Relaxed structures: MgZn2O3

One point defect at a time was put into MgZn2O3: O vacancy (site 3 of 3); Zn vacancy (site 1 of 2). The perfect cell has 24 atoms. Its lattice was held, and the atoms relaxed.

A neutral O vacancy (site 3 of 3) in MgZn2O3 (Cmc21), 24-atom cell, relaxed in PBE:
23
Lattice="-3.2958 0 5.2497 -3.2958 0 -5.2497 -1.6479 -8.5148 0" pbc="T T T"
O -4.945 -4.715 -3.255
O -3.29 -1.909 -3.284
Zn -3.17 -3.849 -2.706
Mg -4.945 -6.587 -2.573
Zn -4.936 -0.976 -2.631
O -6.585 -3.789 -0.672
O -3.302 -3.788 -0.67
O -4.942 -6.565 -0.552
O -4.941 -0.944 -0.621
O -1.65 -0.945 -0.619
Zn -6.595 -7.56 0.014
Zn -3.291 -7.561 0.019
Zn -1.648 -4.718 -0.01
Mg -6.591 -1.889 -0.043
Mg -3.297 -1.89 -0.035
Zn -4.943 -4.662 0.183
O -3.276 -7.55 2.035
O -6.61 -7.538 2.031
O -3.302 -1.899 1.974
Zn -3.423 -3.844 2.543
Mg -4.941 -6.685 2.617
Zn -4.952 -0.952 2.617
O -4.944 -6.621 4.594

A neutral Zn vacancy (site 1 of 2) in MgZn2O3 (Cmc21), 24-atom cell, spin-polarized, relaxed in PBE:
23
Lattice="-3.2958 0 5.2497 -3.2958 0 -5.2497 -1.6479 -8.5148 0" pbc="T T T"
O -4.942 -4.72 -3.265
O -3.295 -1.882 -3.237
Mg -4.94 -6.633 -2.691
Zn -3.296 -3.772 -2.632
Zn -4.95 -0.946 -2.618
O -5.117 -6.534 -0.699
O -1.65 -1.163 -0.682
O -3.305 -3.795 -0.618
O -6.583 -3.741 -0.612
O -4.938 -0.976 -0.597
Zn -6.582 -7.604 -0.012
Zn -4.952 -4.736 -0.016
Zn -1.639 -4.717 -0.024
Mg -6.581 -1.851 0.029
Mg -3.306 -1.888 0.013
O -6.59 -7.573 1.991
O -4.949 -4.728 1.991
O -3.3 -1.892 2
O -3.3 -7.589 2.182
Mg -4.953 -6.635 2.579
Zn -3.298 -3.782 2.629
Zn -4.94 -0.911 2.674
O -4.764 -6.533 4.569
